Relaxed structures: Ti10Mn8FeRu

In Ti10Mn8FeRu, every Ru atom was replaced by Co, Ni, Cu or Mo. Each began in the structure of Ti10Mn8FeRu, and the atoms and the lattice relaxed within its symmetry.

Ti10Mn8FeRu (I4/mmm), spin-polarized, relaxed in PBEsol:
{"group": "I4/mmm", "cell": {"a": 4.178, "c": 29.544}, "sites": [["Fe", "2a", 0, 0, 0], ["Mn", "4e", 0, 0, 0.1005], ["Mn", "4e", 0, 0, 0.2004], ["Mn", "4e", 0, 0, 0.2997], ["Mn", "4e", 0, 0, 0.3989], ["Ru", "2b", 0, 0, 0.5], ["Ti", "4d", 0, 0.5, 0.25], ["Ti", "8g", 0, 0.5, 0.0513], ["Ti", "8g", 0, 0.5, 0.1503]]}

Ti10Mn8FeCo (I4/mmm), relaxed in r2SCAN (doubtful: the cells may be in different spin or electronic states, so their differences needn't come from the stated change):
{"group": "I4/mmm", "cell": {"a": 4.178, "c": 29.61}, "sites": [["Co", "2b", 0, 0, 0.5], ["Fe", "2a", 0, 0, 0], ["Mn", "4e", 0, 0, 0.0994], ["Mn", "4e", 0, 0, 0.2001], ["Mn", "4e", 0, 0, 0.2999], ["Mn", "4e", 0, 0, 0.4007], ["Ti", "4d", 0, 0.5, 0.25], ["Ti", "8g", 0, 0.5, 0.0508], ["Ti", "8g", 0, 0.5, 0.1497]]}

Ti10Mn8FeNi (I4/mmm), relaxed in r2SCAN (doubtful: the cells may be in different spin or electronic states, so their differences needn't come from the stated change):
{"group": "I4/mmm", "cell": {"a": 4.188, "c": 29.592}, "sites": [["Fe", "2a", 0, 0, 0], ["Mn", "4e", 0, 0, 0.0993], ["Mn", "4e", 0, 0, 0.2002], ["Mn", "4e", 0, 0, 0.2998], ["Mn", "4e", 0, 0, 0.4009], ["Ni", "2b", 0, 0, 0.5], ["Ti", "4d", 0, 0.5, 0.25], ["Ti", "8g", 0, 0.5, 0.0515], ["Ti", "8g", 0, 0.5, 0.1498]]}

Ti10Mn8FeCu (I4/mmm), relaxed in r2SCAN (doubtful: the cells may be in different spin or electronic states, so their differences needn't come from the stated change):
{"group": "I4/mmm", "cell": {"a": 4.196, "c": 29.681}, "sites": [["Cu", "2b", 0, 0, 0.5], ["Fe", "2a", 0, 0, 0], ["Mn", "4e", 0, 0, 0.0996], ["Mn", "4e", 0, 0, 0.2004], ["Mn", "4e", 0, 0, 0.2997], ["Mn", "4e", 0, 0, 0.4003], ["Ti", "4d", 0, 0.5, 0.25], ["Ti", "8g", 0, 0.5, 0.0525], ["Ti", "8g", 0, 0.5, 0.1503]]}

Ti10Mn8FeMo (I4/mmm), relaxed in r2SCAN (doubtful: the cells may be in different spin or electronic states, so their differences needn't come from the stated change):
{"group": "I4/mmm", "cell": {"a": 4.208, "c": 29.873}, "sites": [["Fe", "2a", 0, 0, 0], ["Mn", "4e", 0, 0, 0.1017], ["Mn", "4e", 0, 0, 0.2006], ["Mn", "4e", 0, 0, 0.2995], ["Mn", "4e", 0, 0, 0.399], ["Mo", "2b", 0, 0, 0.5], ["Ti", "4d", 0, 0.5, 0.25], ["Ti", "8g", 0, 0.5, 0.0529], ["Ti", "8g", 0, 0.5, 0.1513]]}
